Crystal record: GeNi3Si2 (P4mm)

This crystal was derived from PtNi3Si2 (P4mm) by replacing Pt by Ge.

We optimised the atoms and lattice with plane-wave r2SCAN in our DFT code, keeping the symmetry. For comparison we relaxed it with the hybrid HSE06 (our DFT code).

Computing times, on virtual CPUs of a shared AMD EPYC server
Method | k-points | One run
r2SCAN (our DFT code) | 10×10×6 | 61 s on 1 CPU
MS2 (VASP) | 10×10×6 | not given
mBEEF (VASP) | 10×10×6 | not given
HSE06 (our DFT code) | 8×8×5 | 90 s on 2 CPUs
PBEsol+DMFT (w2dynamics) | 14×14×10 | not given
One run is the wall time to compute the 6-atom cell from scratch, at fixed geometry with those k-points, plus any analysis of its bands, orbitals and charges, which differs between methods. DMFT's k-points and times are for primitive cells, which can have fewer atoms, and one run covers its bands and all the iterations of its loop.

A machine-learned potential finds that this structure, once disturbed, distorts and gains at least 12 meV per atom. The properties listed below are for a state with no moment on Ni. The plasma energy is the unscreened one, from the bands' slopes on the Fermi surface, which was sampled on a fine grid of its own, and not on the k-mesh. It is not the plasmon's energy, which is shifted by transitions between bands. Among metals that have been measured, Drude fits to optical data mostly come within 10% of such values for simple and noble metals. They are up to about 40% lower for transition metals and their compounds, and lower still for strongly correlated ones. The mean over directions is a root mean square. The product ρλ of resistivity and mean free path follows from the Fermi surface alone, which was sampled on a fine grid of its own, and not on the k-mesh. It assumes one mean free path λ for all electrons, and gives neither ρ nor λ by itself. The smaller it is, the less resistivity a thin film's or wire's surfaces add. As a guide to real films it is rough: among metals that have been measured, fits to resistivity against thickness match it for some, and are larger for most, at times tenfold. The mean over directions is a harmonic one. HSE06 tends to make a metal's bands too wide and its moments too large, so a GGA is often nearer to measurement.

The crystal is tetragonal (P4mm). Its primitive cell in POSCAR format:
GeNi3Si2
1.0
3.7241 0 0
0 3.7241 0
0 0 5.4492
Si Ni Ge
2 3 1
Direct
0 0 0.6345
0.5 0.5 0.0937
0 0 0.0521
0.5 0 0.3677
0 0.5 0.3677
0.5 0.5 0.6598

Property | r2SCAN | HSE06
Formation energy (eV/atom) | −0.160 | −0.189
Volume per atom (Å³) | 12.60 | 12.52
Drude plasma energy (mean over directions), in eV | 5.05 | n/a
Resistivity times mean free path, ρλ (mean over directions), in 10⁻¹⁶ Ω m² | 9.7 | n/a

It has no band gap in r2SCAN, and the states at the Fermi level are mainly Ni d. It has none in HSE06 either. Dynamical mean-field theory (PBEsol+DMFT in w2dynamics; U = 8.5 eV and J = 0.93 eV on Ni d) describes the paramagnet at 600 K. Such results depend on U and J. The paramagnet is a Fermi liquid. It has a mass enhancement of 1.3 and no large unscreened d moment.

At 0 K, PBEsol in our DFT code finds almost no stiffness against one strain.